Monoclinic BiFeTa2O8 from first principles

The starting structure is that of FeTaO4 (C2/m), with half of the Fe replaced by Bi in one ordered arrangement.

Method
The geometry is from PBEsol (VASP, 520 eV cutoff) under symmetry constraints. Single-point runs followed with local-orbital PBE+U (SIESTA; U = 3.5 eV on Fe 3d). Values from the machine-learned potential PET-OMat-S follow a separate relaxation.

Computing times, on virtual CPUs of a shared server
Method | k-points | One run
PBEsol (VASP) | 6×6×4 | not given
PBE+U (SIESTA) | 6×6×4 | 4.1 min on 4 CPUs
PET-OMat-S | n/a | under 1 s on 1 CPU
One run is the wall time to compute the 12-atom cell from scratch, at fixed geometry with those k-points, plus any analysis of its bands, orbitals and charges, which differs between methods.

Spin-orbit coupling is left out of the properties listed below, though the crystal holds Bi. The spins were started parallel, and another order may lie lower.

Structure
The crystal is monoclinic (Cm). Its primitive cell in extended XYZ format, in Å:
12
Lattice="-1.9294 6.35 0.0039 1.9294 6.35 0.0039 0 -0.0567 -6.214" pbc="T T T"
O 0 11.559 -0.674
O 0 12.188 -3.035
O 0 7.354 -1.405
O 0 9.586 -4.786
O 0 2.813 -0.74
O 0 4.91 -4.78
O 0 2.073 -3.062
O 0 0.755 -5.57
Fe 0 2.582 -4.902
Ta 0 11.606 -4.867
Ta 0 0.725 -1.467
Bi 0 9.709 -1.948

Fe has 6 O at 1.91 to 2.33 Å; Bi has 8 O at 2.25 to 2.84 Å.

Properties
Property | Method and value
Band gap (eV) | PBEsol gives 0.15, PBE+U gives 1.57
Formation energy (eV/atom) | PBEsol gives −2.224
Spin moment per atom (μB) | PBEsol gives 0.42, PBE+U gives 0.42
Volume per atom (Å³) | PBEsol gives 12.69, PET-OMat-S gives 13.05
Bulk modulus (GPa) | PET-OMat-S gives 165
Harmonic-mean hole mass (m_e) | PBE+U gives 1.97

The PBEsol gap is so narrow that the bands may be crossed or inverted.

Stability
At 0 K, PET-OMat-S finds no imaginary vibration at the zone centre.